Relaxed structures: SrSnZr2O6

In SrSnZr2O6, every Zr atom was replaced by Ti or Hf. Each began in the structure of SrSnZr2O6, and the atoms and the lattice relaxed within its symmetry.

SrSnHf2O6 (P4/mmm), unstable to distortion according to a learned potential, relaxed in PBE (VASP):
{"group": "P4/mmm", "cell": {"a": 4.138, "c": 8.28}, "sites": [["Hf", "2g", 0, 0, 0.2502], ["O", "1a", 0, 0, 0], ["O", "1b", 0, 0, 0.5], ["O", "4i", 0, 0.5, 0.2548], ["Sn", "1c", 0.5, 0.5, 0], ["Sr", "1d", 0.5, 0.5, 0.5]]}

SrSnTi2O6 (P4/mmm), held on the lattice of SrSnZr2O6, relaxed in PBE (VASP):
{"group": "P4/mmm", "cell": {"a": 4.173, "c": 8.352}, "sites": [["O", "1a", 0, 0, 0], ["O", "1b", 0, 0, 0.5], ["O", "4i", 0, 0.5, 0.2528], ["Sn", "1c", 0.5, 0.5, 0], ["Sr", "1d", 0.5, 0.5, 0.5], ["Ti", "2g", 0, 0, 0.2504]]}
